Tetragonal ZrRh2Au from first principles

ZrRh2Au was derived from ZrRh2Cu (P4/mmm) by replacing Cu by Au.

Our DFT code relaxed the cell in r2SCAN, with our DFT code's soft PAW datasets, plane waves to 500 eV, Gaussian smearing of 0.1 eV. A copy was also relaxed with the hybrid HSE06 (our DFT code), PBEsol (our DFT code) and the machine-learned potential PET-OMat-S.

Computing times, on virtual CPUs of a shared AMD EPYC server
Method | k-points | One run
r2SCAN (our DFT code) | 10×10×11 | 34 s on 1 CPU
r2SCAN (VASP) | 10×10×11 | not given
PBEsol (our DFT code) | 10×10×11 | 37 s on 1 CPU
TM (VASP) | 10×10×11 | not given
SCAN (VASP) | 10×10×11 | not given
HSE06 (our DFT code) | 8×8×9 | 31 s on 4 CPUs
HSE12s (our DFT code) | 8×8×9 | 42 s on 4 CPUs
PET-OMat-S | n/a | under 1 s on 1 CPU
One run is the wall time to compute the 4-atom cell from scratch, at fixed geometry with those k-points, plus any analysis of its bands, orbitals and charges, which differs between methods.

The Fermi velocity is from interpolated bands, which at times puts it 10 to 20% too low. HSE06 tends to make a metal's bands too wide and its moments too large, so a GGA is often nearer to measurement. The density of states is a broadened average over interpolated bands, and can be 20% or more from the value at the Fermi level itself.

The crystal is tetragonal, P4/mmm (No. 123), with a = 4.098 Å, c = 3.804 Å. Its sites are Au 1c (1/2, 1/2, 0); Zr 1a (0, 0, 0); Rh 2e (0, 1/2, 1/2).

Property | Method and value
Formation energy (eV/atom) | r2SCAN gives −0.727, HSE06 gives −0.815, PBEsol gives −0.702, PET-OMat-S gives −0.692
Volume per atom (Å³) | r2SCAN gives 15.97, HSE06 gives 15.81, PBEsol gives 15.65, PET-OMat-S gives 16.30
Bulk modulus (GPa) | HSE06 gives 213, PBEsol gives 220, PET-OMat-S gives 186
Density of states at E_F (states/eV per atom) | r2SCAN gives 0.80, HSE06 gives 0.67, PBEsol gives 0.81
Shear modulus (GPa) | HSE06 gives 98, PBEsol gives 104, PET-OMat-S gives 91
Debye temperature from elasticity (K) | HSE06 gives 364, PBEsol gives 375, PET-OMat-S gives 351
Highest phonon at Γ (cm⁻¹) | r2SCAN gives 198, HSE06 gives 202, PBEsol gives 203, PET-OMat-S gives 191
Mean Fermi velocity (10⁵ m/s) | r2SCAN gives 3.3, HSE06 gives 3.8, PBEsol gives 3.2

It has no band gap in r2SCAN, and the states at the Fermi level are mainly Rh d. It has none in HSE06 or HSE12s either.

At 0 K, r2SCAN finds no imaginary vibration at the zone centre.